Triclinic BiPF10 from first principles

The starting structure is that of BiF5 (I4/m), with half of the Bi replaced by P in one ordered arrangement.

Structure relaxed by PBE+D3(BJ) in the program Quantum ESPRESSO. Also run on that structure: the hybrid HSE06@PBE (GPAW).

Computing times, on virtual CPUs of a shared server
Method | k-points | One run
PBE+D3(BJ) (Quantum ESPRESSO) | 6×6×4 | 2.2 min on 8 CPUs
HSE06@PBE (GPAW) | 3×3×2 | not given
One run is the wall time to compute the 12-atom cell from scratch, at fixed geometry with those k-points, plus any analysis of its bands, orbitals and charges, which differs between methods.

Spin-orbit coupling is left out of the properties listed below, though the crystal holds Bi. The formation energy's elemental references include orthorhombic P.

data_BiPF10
_symmetry_space_group_name_H-M 'P-1'
_symmetry_Int_Tables_number 2
_cell_length_a 5.188
_cell_length_b 5.362
_cell_length_c 7.37
_cell_angle_alpha 107.78
_cell_angle_beta 105.59
_cell_angle_gamma 99.17
loop_
_atom_site_label
_atom_site_fract_x
_atom_site_fract_y
_atom_site_fract_z
F1 0.2767 0.9677 0.1393
F2 0.0257 0.3061 0.194
F3 0.3536 0.4282 0.6338
F4 0.1798 0.1733 0.9132
F5 0.7862 0.1549 0.4955
P1 0 0 0
Bi1 0 0.5 0.5

Property | Method and value
Band gap (eV) | PBE+D3(BJ) gives 1.78, HSE06@PBE gives 3.92
Formation energy (eV/atom) | PBE+D3(BJ) gives −2.109
Volume per atom (Å³) | PBE+D3(BJ) gives 15.12
Harmonic-mean electron mass (m_e) | PBE+D3(BJ) gives 1.776

In PBE+D3(BJ) the gap is direct; the valence edge is mainly F p; the conduction edge is mainly F p and Bi s. The machine-learned potential SevenNet-0+D3(BJ) has no result, as it relaxes the parent to another structure.

At 0 K, local-orbital PBE+D3(BJ) in the program SIESTA finds no imaginary vibration at the zone centre.